Monoclinic C2H4N2NiO4 from first principles

C2H4N2NiO4 was derived from C2H4N2NiS4 (P21/c) by replacing S by O.

The geometry is from rVV10 (our DFT code, 420 eV cutoff) under symmetry constraints. Single-point runs followed with the hybrid HSE06 (our DFT code).

Computing times, on virtual CPUs of a shared AMD EPYC server
Method | k-points | One run
rVV10 (our DFT code) | 5×2×3 | 2.9 min on 2 CPUs
r2SCAN+rVV10 (VASP) | 5×2×3 | not given
HISS (our DFT code) | 4×2×3 | 6.9 min on 8 CPUs
HSE06 (our DFT code) | 4×2×3 | 5.3 min on 8 CPUs
One run is the wall time to compute the 52-atom cell from scratch, at fixed geometry with those k-points, plus any analysis of its bands, orbitals and charges, which differs between methods. Semilocal runs correct the energies, forces and stresses of HISS (our DFT code) and HSE06 (our DFT code) for a coarse k-mesh, and a single run's time leaves them out.

An atom moved by 1.2 Å as the cell relaxed, so its bonds may not be those that it was built with. The cell's proportions changed by 121% as it relaxed. The formation energy's elemental references include diamond-cubic C. The HSE06 k-mesh is coarse, which can put its gap about 0.05 eV off. Bulk C2H4N2NiO4 was computed with parallel spins. At its relaxed geometry under rVV10, the lower of two antiparallel starts ends about 15 meV per magnetic atom lower, so the moment, gap and stability given are not the ground state's.

data_C2H4N2NiO4
_symmetry_space_group_name_H-M 'P21/c'
_symmetry_Int_Tables_number 14
_cell_length_a 7.755
_cell_length_b 11.007
_cell_length_c 6.615
_cell_angle_alpha 90
_cell_angle_beta 115.22
_cell_angle_gamma 90
loop_
_atom_site_label
_atom_site_fract_x
_atom_site_fract_y
_atom_site_fract_z
H1 0.6502 0.257 0.0194
H2 0.6142 0.0414 0.3632
H3 0.2237 0.4204 0.1011
H4 0.5036 0.1408 0.0284
C1 0.1448 0.9593 0.342
C2 0.3655 0.2285 0.3094
N1 0.2579 0.4994 0.0452
N2 0.5239 0.2897 0.439
O1 0.3734 0.1239 0.2242
O2 0.1957 0.2763 0.2499
O3 0.0017 0.5251 0.2943
O4 0.1685 0.8549 0.2693
Ni1 0.0902 0.1311 0.0016

Method | Band gap (eV) | Formation energy (eV/atom) | Spin moment per atom (μB) | Volume per atom (Å³)
rVV10 | 1.28 | −0.767 | 0.15 | 9.82
HSE06 | 4.92 | n/a | 0.15 | n/a

In rVV10 the valence edge is mainly O p and Ni d; the conduction edge is mainly Ni d. Local-orbital LDA in the program SIESTA has no result, as it relaxes the parent to another structure. Local-orbital LDA in the program CP2K has no result, as it relaxes the parent to another structure.

At 0 K, rVV10 finds no imaginary vibration at the zone centre.